Orthorhombic Nb2MnSi6 from first principles

The starting structure is that of V2MnSi6 (C222), with V replaced by Nb.

The geometry is from PBE (VASP, 500 eV cutoff) under symmetry constraints. Values from the machine-learned potential MACE-MPA-0 follow a separate relaxation.

Computing times, on virtual CPUs of a shared server
Method | k-points | One run
PBE (VASP) | 8×8×5 | 4.7 min on 2 CPUs
MACE-MPA-0 | n/a | under 1 s on 1 CPU
One run is the wall time to compute the 9-atom cell from scratch, at fixed geometry with those k-points, plus any analysis of its bands, orbitals and charges, which differs between methods.

The density of states is a broadened average over interpolated bands, and can be 20% or more from the value at the Fermi level itself. The formation energy's elemental references include antiferromagnetic fcc Mn. The spins were started parallel, and another order may lie lower.

The crystal is orthorhombic (C222). Its primitive cell in extended XYZ format, in Å:
9
Lattice="2.3141 -4.1074 0 2.3141 4.1074 0 0 0 6.5307" pbc="T T T"
Si 2.314 2.795 0
Si 1.146 0.647 4.401
Si 3.482 0.647 2.13
Si 2.314 -2.795 0
Si 3.482 -0.647 4.401
Si 1.146 -0.647 2.13
Mn 2.314 0 0
Nb 1.157 -2.054 4.374
Nb 1.157 2.054 2.157

Property | PBE | MACE-MPA-0
Formation energy (eV/atom) | −0.428 | −0.425
Spin moment per atom (μB) | 0.10 | n/a
Volume per atom (Å³) | 13.79 | 13.81
Bulk modulus (GPa) | n/a | 185
Density of states at E_F (states/eV per atom) | 0.27 | n/a

It has no band gap in PBE, and the states at the Fermi level are mainly Mn d and Nb d.

At 0 K, MACE-MPA-0 finds no imaginary vibration in a supercell of 72 atoms.